Relaxed structures: AlInF4

In AlInF4, a fraction x of the Al atoms was replaced by Y. Every composition used one cell of 12 atoms with 2 of these sites, and the atoms and the lattice relaxed.

AlInF4 (C2/c), relaxed in PBEsol (our DFT code):
{"group": "C2/c", "cell": {"a": 13.463, "b": 4.964, "c": 5.14, "beta": 110.52}, "sites": [["Al", "4c", 0.25, 0.25, 0], ["F", "8f", 0.1146, 0.1498, 0.8873], ["F", "8f", 0.2187, 0.4697, 0.6933], ["In", "4e", 0, 0.2626, 0.25]]}

AlInF4 (C2/c), relaxed in r2SCAN+rVV10 (our DFT code):
{"group": "C2/c", "cell": {"a": 13.47, "b": 4.912, "c": 5.09, "beta": 111.24}, "sites": [["Al", "4c", 0.25, 0.25, 0], ["F", "8f", 0.1152, 0.1445, 0.8854], ["F", "8f", 0.2181, 0.4619, 0.6844], ["In", "4e", 0, 0.2653, 0.25]]}

AlInF4 (C2/c), relaxed in LDA (CP2K):
{"group": "C2/c", "cell": {"a": 13.223, "b": 4.885, "c": 5.025, "beta": 111.08}, "sites": [["Al", "4c", 0.25, 0.25, 0], ["F", "8f", 0.1133, 0.1497, 0.8879], ["F", "8f", 0.2179, 0.4551, 0.678], ["In", "4e", 0, 0.2707, 0.25]]}

YAlIn2F8 (P-1), relaxed in PBEsol (our DFT code):
{"group": "P-1", "cell": {"a": 5.16, "b": 5.644, "c": 7.162, "alpha": 104.75, "beta": 109.63, "gamma": 90.78}, "sites": [["Al", "1b", 0, 0, 0.5], ["F", "2i", 0.0299, 0.9558, 0.2512], ["F", "2i", 0.2109, 0.4318, 0.1899], ["F", "2i", 0.2286, 0.29, 0.5924], ["F", "2i", 0.3007, 0.8306, 0.579], ["In", "2i", 0.2583, 0.7618, 0.0091], ["Y", "1h", 0.5, 0.5, 0.5]]}

YAlIn2F8 (P-1), relaxed in r2SCAN+rVV10 (our DFT code):
{"group": "P-1", "cell": {"a": 5.097, "b": 5.566, "c": 7.133, "alpha": 106.33, "beta": 109.21, "gamma": 90.68}, "sites": [["Al", "1b", 0, 0, 0.5], ["F", "2i", 0.0335, 0.9562, 0.2508], ["F", "2i", 0.2039, 0.4333, 0.1885], ["F", "2i", 0.2072, 0.3071, 0.5927], ["F", "2i", 0.3177, 0.8515, 0.5805], ["In", "2i", 0.2656, 0.7574, 0.0094], ["Y", "1h", 0.5, 0.5, 0.5]]}

YAlIn2F8 (P-1), relaxed in LDA (CP2K):
{"group": "P-1", "cell": {"a": 5.027, "b": 5.428, "c": 7.066, "alpha": 106.28, "beta": 109.53, "gamma": 91.25}, "sites": [["Al", "1b", 0, 0, 0.5], ["F", "2i", 0.0407, 0.9698, 0.2551], ["F", "2i", 0.2052, 0.3195, 0.603], ["F", "2i", 0.2124, 0.4339, 0.1866], ["F", "2i", 0.3252, 0.8571, 0.5854], ["In", "2i", 0.2735, 0.7614, 0.0067], ["Y", "1h", 0.5, 0.5, 0.5]]}

YInF4 (C2/c), relaxed in r2SCAN+rVV10 (our DFT code):
{"group": "C2/c", "cell": {"a": 13.504, "b": 5.434, "c": 6.042, "beta": 107.78}, "sites": [["F", "8f", 0.0999, 0.0824, 0.9615], ["F", "8f", 0.2047, 0.4257, 0.6591], ["In", "4e", 0, 0.2451, 0.25], ["Y", "4c", 0.25, 0.25, 0]]}
